Relaxed structures: CoP

The outermost plane of P on both faces of a (001) film of CoP was replaced by B or As. The film has 16 atoms in its cell. They relaxed, at the in-plane lattice that an earlier step gave it.

A (001) film of CoP, about 11 Å thick, relaxed in PBEsol (GPAW):
16
Lattice="5.0015 0 0 0 3.232 0 0 0 23.0386" pbc="T T F"
P 4.048 2.424 6.469
Co 2.552 0.808 7.254
Co 4.964 0.808 7.703
P 1.453 2.424 8.196
P 3.444 0.808 9.226
Co 4.992 2.424 9.87
Co 2.496 2.424 10.437
P 0.961 0.808 11.054
P 4.04 2.424 11.984
Co 2.506 0.808 12.601
Co 0.009 0.808 13.168
P 1.557 2.424 13.813
P 3.549 0.808 14.842
Co 0.038 2.424 15.335
Co 2.45 2.424 15.784
P 0.954 0.808 16.57

A (001) film of CoP, about 11 Å thick, with B for the outermost P, relaxed in PBEsol (GPAW) (doubtful):
16
Lattice="5.0015 0 0 0 3.232 0 0 0 23.0353" pbc="T T F"
B 3.928 2.424 7.101
Co 2.595 0.808 7.253
Co 4.921 0.808 7.713
P 1.398 2.424 8.088
P 3.431 0.808 9.243
Co 0 2.424 9.877
Co 2.505 2.424 10.427
P 0.963 0.808 11.051
P 4.038 2.424 11.984
Co 2.496 0.808 12.609
Co 0 0.808 13.158
P 1.571 2.424 13.792
P 3.604 0.808 14.948
Co 0.081 2.424 15.323
Co 2.407 2.424 15.782
B 1.073 0.808 15.935

A (001) film of CoP, about 11 Å thick, with As for the outermost P, relaxed in PBEsol (GPAW):
16
Lattice="5.0015 0 0 0 3.232 0 0 0 23.0353" pbc="T T F"
As 4.085 2.424 6.261
Co 2.518 0.808 7.264
Co 4.981 0.808 7.714
P 1.437 2.424 8.188
P 3.442 0.808 9.21
Co 4.993 2.424 9.873
Co 2.495 2.424 10.427
P 0.963 0.808 11.056
P 4.039 2.424 11.98
Co 2.506 0.808 12.608
Co 0.009 0.808 13.162
P 1.56 2.424 13.826
P 3.564 0.808 14.847
Co 0.02 2.424 15.321
Co 2.484 2.424 15.771
As 0.917 0.808 16.774
